Tetragonal BeAu2SnS4 from first principles

BeAu2SnS4 was built from BeAg2SnS4 (I-4) by replacing Ag by Au.

How was it computed?
r2SCAN: meta-GGA DFT (our DFT code), gave the structure
HSE06: hybrid DFT (our DFT code), at the r2SCAN geometry
PBEsol: plane-wave DFT (our DFT code), relaxed for itself

Computing times, on virtual CPUs of a shared AMD EPYC server
Method | k-points | One run
r2SCAN (our DFT code) | 7×7×7 | 1.8 min on 1 CPU
PBEsol (our DFT code) | 7×7×7 | 56 s on 1 CPU
mBJ (VASP) | 7×7×7 | not given
HSE06 (our DFT code) | 4×4×4 | 59 s on 2 CPUs
B1WC (VASP) | 4×4×4 | not given
One run is the wall time to compute the 8-atom cell from scratch, at fixed geometry with those k-points, plus any analysis of its bands, orbitals and charges, which differs between methods.

A machine-learned potential finds that this structure, once disturbed, distorts and gains at least 27 meV per atom. The formation energy's elemental references include the S8 molecule.

Where are the atoms?
The crystal is tetragonal (I-4). Its primitive cell in POSCAR format:
BeAu2SnS4
1.0
-2.8139 2.8139 5.2626
2.8139 -2.8139 5.2626
2.8139 2.8139 -5.2626
Be S Au Sn
1 4 2 1
Direct
0.5 0.5 0
0.3977 0.8381 0.01
0.1619 0.1719 0.5596
0.8281 0.3877 0.99
0.6123 0.6023 0.4404
0 0 0
0.25 0.75 0.5
0.75 0.25 0.5

What does the calculation predict?
Property | Method and value
Band gap (eV) | r2SCAN gives 0.34, HSE06 gives 0.94, PBEsol gives 0.00
Formation energy (eV/atom) | r2SCAN gives −0.380, PBEsol gives −0.321
Volume per atom (Å³) | r2SCAN gives 20.83, PBEsol gives 20.34
Harmonic-mean electron mass (m_e) | r2SCAN gives 0.093
Harmonic-mean hole mass (m_e) | r2SCAN gives 0.25

In r2SCAN the valence edge is mainly S p and Au d. AK13 in the program VASP disagrees on the harmonic-mean hole mass, giving 0.69 m_e.

What is known of its stability?
At 0 K, PBEsol finds it unstable, with imaginary vibration at the zone centre (down to 36i cm⁻¹).